Relaxed structures: HfZr2Ti3N6

Films of HfZr2Ti3N6 with (100) faces were cut to different thicknesses. Each has the bulk's composition, and bare surfaces. Indices refer to the conventional cell of the ordered crystal (C2/m). On the tetragonal axes of the simpler crystal in which Zr and Hf aren't told apart, (100) is of the type {112}. The in-plane lattice was held at the bulk's, and all atoms relaxed.

HfZr2Ti3N6 (C2/m), relaxed in r2SCAN (VASP):
{"group": "C2/m", "cell": {"a": 9.895, "b": 4.431, "c": 6.255, "beta": 108.3}, "sites": [["Hf", "2d", 0, 0.5, 0.5], ["N", "2a", 0, 0, 0], ["N", "2c", 0, 0, 0.5], ["N", "4i", 0.164, 0.5, 0.8285], ["N", "4i", 0.165, 0.5, 0.3366], ["Ti", "2b", 0, 0.5, 0], ["Ti", "4i", 0.1653, 0, 0.3294], ["Zr", "4i", 0.1686, 0, 0.8343]]}

HfZr2Ti3N6 (C2/m), relaxed in PBEsol (VASP):
{"group": "C2/m", "cell": {"a": 9.827, "b": 4.4, "c": 6.21, "beta": 108.29}, "sites": [["Hf", "2d", 0, 0.5, 0.5], ["N", "2a", 0, 0, 0], ["N", "2c", 0, 0, 0.5], ["N", "4i", 0.1645, 0.5, 0.8293], ["N", "4i", 0.1651, 0.5, 0.3357], ["Ti", "2b", 0, 0.5, 0], ["Ti", "4i", 0.1661, 0, 0.3311], ["Zr", "4i", 0.1681, 0, 0.8342]]}

The (100) surface of HfZr2Ti3N6 (C2/m), 4.7 Å film, relaxed in r2SCAN (VASP):
12
Lattice="6.2548 0 0 0 4.431 0 0 0 16.1394" pbc="T T F"
N 6.249 0 6.532
Zr 0.054 2.216 6.499
N 3.064 0 6.64
Ti 3.06 2.216 6.78
Ti 1.553 0 8.07
Hf 4.681 0 8.07
N 1.553 2.216 8.07
N 4.681 2.216 8.07
Ti 0.047 2.216 9.359
N 0.043 0 9.5
N 3.113 0 9.607
Zr 3.052 2.216 9.641

The (100) surface of HfZr2Ti3N6 (C2/m), 4.7 Å film, relaxed in PBEsol (VASP):
12
Lattice="6.2106 0 0 0 4.3998 0 0 0 16.1394" pbc="T T F"
N 0.004 0 6.533
Zr 0.043 2.2 6.526
N 3.038 0 6.632
Ti 3.049 2.2 6.787
Ti 1.542 0 8.07
Hf 4.648 0 8.07
N 1.542 2.2 8.07
N 4.648 2.2 8.07
Ti 0.036 2.2 9.352
N 0.046 0 9.507
N 3.081 0 9.607
Zr 3.042 2.2 9.614

The (100) surface of HfZr2Ti3N6 (C2/m), 9.3 Å film, relaxed in r2SCAN (VASP):
24
Lattice="6.2548 0 0 0 4.431 0 0 0 20.8048" pbc="T T F"
Zr 0.04 2.216 6.542
N 0.02 0 6.554
N 3.067 0 6.605
Ti 3.069 2.216 6.758
Ti 1.558 0 7.904
Hf 4.686 0 7.993
N 4.711 2.216 8.013
N 1.526 2.216 8.054
Ti 6.25 2.216 9.524
N 3.149 0 9.626
N 6.213 0 9.603
Zr 3.128 2.216 9.651
Zr 1.532 0 11.154
N 1.511 2.216 11.179
N 4.702 2.216 11.202
Ti 4.665 0 11.28
N 3.134 0 12.75
N 6.204 0 12.792
Hf 6.229 2.216 12.812
Ti 3.102 2.216 12.901
Ti 1.591 0 14.047
N 1.594 2.216 14.2
Zr 4.62 0 14.263
N 4.641 2.216 14.251

The (100) surface of HfZr2Ti3N6 (C2/m), 9.3 Å film, relaxed in PBEsol (VASP):
24
Lattice="6.2106 0 0 0 4.3998 0 0 0 20.8048" pbc="T T F"
N 0.029 0 6.568
N 3.037 0 6.619
Zr 0.039 2.2 6.576
Ti 3.052 2.2 6.788
Ti 1.546 0 7.942
Hf 4.654 0 8.012
N 4.678 2.2 8.03
N 1.516 2.2 8.072
Ti 6.204 2.2 9.54
N 3.126 0 9.633
N 6.169 0 9.611
Zr 3.106 2.2 9.65
Zr 1.521 0 11.154
N 1.501 2.2 11.172
N 4.669 2.2 11.193
Ti 4.634 0 11.264
N 3.111 0 12.733
N 6.159 0 12.774
Hf 6.184 2.2 12.793
Ti 3.081 2.2 12.863
Ti 1.576 0 14.017
Zr 4.588 0 14.229
N 1.59 2.2 14.185
N 4.598 2.2 14.236

The (100) surface of HfZr2Ti3N6 (C2/m), 14.0 Å film, relaxed in r2SCAN (VASP):
36
Lattice="6.2548 0 0 0 4.431 0 0 0 25.4701" pbc="T T F"
N 0.024 0 6.54
Zr 0.049 2.216 6.512
N 3.07 0 6.592
Ti 3.068 2.216 6.739
Ti 1.566 0 7.878
Hf 4.692 0 7.969
N 1.524 2.216 8.025
N 4.715 2.216 7.975
Ti 6.25 2.216 9.521
N 3.151 0 9.605
N 6.21 0 9.593
Zr 3.127 2.216 9.63
Zr 1.545 0 11.153
Ti 4.64 0 11.249
N 1.519 2.216 11.181
N 4.696 2.216 11.19
N 3.107 0 12.735
N 6.234 0 12.735
Ti 3.107 2.216 12.735
Hf 6.234 2.216 12.735
Ti 1.574 0 14.221
Zr 4.669 0 14.317
N 1.518 2.216 14.28
N 4.694 2.216 14.29
Zr 3.087 2.216 15.84
N 0.003 0 15.877
N 3.063 0 15.865
Ti 6.218 2.216 15.949
N 4.689 2.216 17.445
Hf 1.522 0 17.501
N 1.498 2.216 17.495
Ti 4.648 0 17.592
Ti 3.145 2.216 18.731
N 3.143 0 18.878
N 6.19 0 18.93
Zr 6.164 2.216 18.958

The (100) surface of HfZr2Ti3N6 (C2/m), 14.0 Å film, relaxed in PBEsol (VASP):
36
Lattice="6.2106 0 0 0 4.3998 0 0 0 25.4701" pbc="T T F"
N 0.032 0 6.575
N 3.037 0 6.633
Zr 0.04 2.2 6.574
Ti 3.05 2.2 6.797
Ti 1.549 0 7.944
Hf 4.657 0 8.014
N 4.681 2.2 8.022
N 1.511 2.2 8.068
N 3.126 0 9.635
N 6.166 0 9.624
Ti 6.199 2.2 9.564
Zr 3.105 2.2 9.654
Zr 1.535 0 11.172
N 1.512 2.2 11.189
N 4.66 2.2 11.2
Ti 4.615 0 11.253
N 3.085 0 12.735
N 6.19 0 12.735
Ti 3.085 2.2 12.735
Hf 6.19 2.2 12.735
Ti 1.555 0 14.217
Zr 4.635 0 14.298
N 1.509 2.2 14.27
N 4.658 2.2 14.281
N 0.004 0 15.846
N 3.043 0 15.835
Zr 3.065 2.2 15.816
Ti 6.181 2.2 15.906
N 1.489 2.2 17.448
N 4.659 2.2 17.402
Hf 1.513 0 17.457
Ti 4.621 0 17.526
Ti 3.12 2.2 18.673
N 3.133 0 18.837
N 6.138 0 18.895
Zr 6.129 2.2 18.896
